Relaxed structures: RuCu3Al8

Biaxial strain was applied to RuCu3Al8 in the (010) plane. Positive strain is tensile. Indices refer to the conventional cell of the ordered crystal (C222). On the tetragonal axes of the simpler crystal in which Cu and Ru aren't told apart, (010) is of the type {110}. The atoms and the rest of the lattice relaxed, so that the only stress is the imposed one.

RuCu3Al8 (C222), -1% biaxial strain in the (010) plane, relaxed in LDA (VASP):
{"group": "C222", "cell": {"a": 4.827, "b": 8.466, "c": 8.394}, "sites": [["Al", "4k", 0.25, 0.25, 0.5902], ["Al", "4k", 0.25, 0.25, 0.9122], ["Al", "8l", 0.2427, 0.4104, 0.2485], ["Cu", "2a", 0, 0, 0], ["Cu", "2c", 0, 0.5, 0.5], ["Cu", "2d", 0, 0, 0.5], ["Ru", "2b", 0, 0.5, 0]]}

RuCu3Al8 (C222), +1% biaxial strain in the (010) plane, relaxed in LDA (VASP):
{"group": "C222", "cell": {"a": 4.924, "b": 8.305, "c": 8.564}, "sites": [["Al", "4k", 0.25, 0.25, 0.5883], ["Al", "4k", 0.25, 0.25, 0.9104], ["Al", "8l", 0.2414, 0.4146, 0.2477], ["Cu", "2a", 0, 0, 0], ["Cu", "2c", 0, 0.5, 0.5], ["Cu", "2d", 0, 0, 0.5], ["Ru", "2b", 0, 0.5, 0]]}

RuCu3Al8 (C222), +2% biaxial strain in the (010) plane, relaxed in LDA (VASP):
{"group": "C222", "cell": {"a": 4.973, "b": 8.215, "c": 8.649}, "sites": [["Al", "4k", 0.25, 0.25, 0.5877], ["Al", "4k", 0.25, 0.25, 0.9097], ["Al", "8l", 0.2409, 0.4168, 0.2473], ["Cu", "2a", 0, 0, 0], ["Cu", "2c", 0, 0.5, 0.5], ["Cu", "2d", 0, 0, 0.5], ["Ru", "2b", 0, 0.5, 0]]}

RuCu3Al8 (C222), +2% biaxial strain in the (010) plane, other dimensions held, relaxed in LDA (VASP):
{"group": "C222", "cell": {"a": 4.973, "b": 8.39, "c": 8.649}, "sites": [["Al", "4k", 0.25, 0.25, 0.5876], ["Al", "4k", 0.25, 0.25, 0.912], ["Al", "8l", 0.2403, 0.4152, 0.2469], ["Cu", "2a", 0, 0, 0], ["Cu", "2c", 0, 0.5, 0.5], ["Cu", "2d", 0, 0, 0.5], ["Ru", "2b", 0, 0.5, 0]]}
